Relaxed structures: GeSb2Se2Te2

In GeSb2Se2Te2, every Sb atom was replaced by Sc or Bi. Each began in the structure of GeSb2Se2Te2, and the atoms and the lattice relaxed within its symmetry.

GeSb2Se2Te2 (Imm2), unstable to distortion according to a learned potential, relaxed in LDA (VASP):
{"group": "Imm2", "cell": {"a": 5.776, "b": 5.85, "c": 11.577}, "sites": [["Ge", "2a", 0, 0, 0.9909], ["Sb", "2a", 0, 0, 0.4742], ["Sb", "2b", 0, 0.5, 0.7457], ["Se", "2a", 0, 0, 0.2504], ["Se", "2b", 0, 0.5, 0.5086], ["Te", "2a", 0, 0, 0.7595], ["Te", "2b", 0, 0.5, 0.0206]]}

GeSb2Se2Te2 (Imm2), unstable to distortion according to a learned potential, relaxed in PBEsol (CP2K):
{"group": "Imm2", "cell": {"a": 5.899, "b": 5.95, "c": 11.848}, "sites": [["Ge", "2a", 0, 0, 0.9857], ["Sb", "2a", 0, 0, 0.4739], ["Sb", "2b", 0, 0.5, 0.7483], ["Se", "2a", 0, 0, 0.2524], ["Se", "2b", 0, 0.5, 0.5116], ["Te", "2a", 0, 0, 0.7586], ["Te", "2b", 0, 0.5, 0.0195]]}

GeSc2Se2Te2 (Imm2), relaxed in LDA (VASP):
{"group": "Imm2", "cell": {"a": 5.554, "b": 5.649, "c": 11.055}, "sites": [["Ge", "2a", 0, 0, 0.0138], ["Sc", "2a", 0, 0, 0.4881], ["Sc", "2b", 0, 0.5, 0.7416], ["Se", "2a", 0, 0, 0.2537], ["Se", "2b", 0, 0.5, 0.5026], ["Te", "2a", 0, 0, 0.7472], ["Te", "2b", 0, 0.5, 0.0031]]}

GeSc2Se2Te2 (Imm2), relaxed in PBEsol (CP2K):
{"group": "Imm2", "cell": {"a": 5.639, "b": 5.733, "c": 11.224}, "sites": [["Ge", "2a", 0, 0, 0.0181], ["Sc", "2a", 0, 0, 0.4908], ["Sc", "2b", 0, 0.5, 0.7407], ["Se", "2a", 0, 0, 0.2548], ["Se", "2b", 0, 0.5, 0.5021], ["Te", "2a", 0, 0, 0.7443], ["Te", "2b", 0, 0.5, 0.9992]]}

GeBi2Se2Te2 (Imm2), unstable to distortion according to a learned potential, relaxed in LDA (VASP):
{"group": "Imm2", "cell": {"a": 5.877, "b": 5.949, "c": 11.757}, "sites": [["Bi", "2a", 0, 0, 0.4732], ["Bi", "2b", 0, 0.5, 0.7446], ["Ge", "2a", 0, 0, 0.9932], ["Se", "2a", 0, 0, 0.2448], ["Se", "2b", 0, 0.5, 0.5051], ["Te", "2a", 0, 0, 0.7643], ["Te", "2b", 0, 0.5, 0.0249]]}

GeBi2Se2Te2 (Imm2), unstable to distortion according to a learned potential, relaxed in PBEsol (CP2K):
{"group": "Imm2", "cell": {"a": 6.005, "b": 6.056, "c": 12.032}, "sites": [["Bi", "2a", 0, 0, 0.4731], ["Bi", "2b", 0, 0.5, 0.747], ["Ge", "2a", 0, 0, 0.9881], ["Se", "2a", 0, 0, 0.2468], ["Se", "2b", 0, 0.5, 0.5084], ["Te", "2a", 0, 0, 0.7634], ["Te", "2b", 0, 0.5, 0.0233]]}
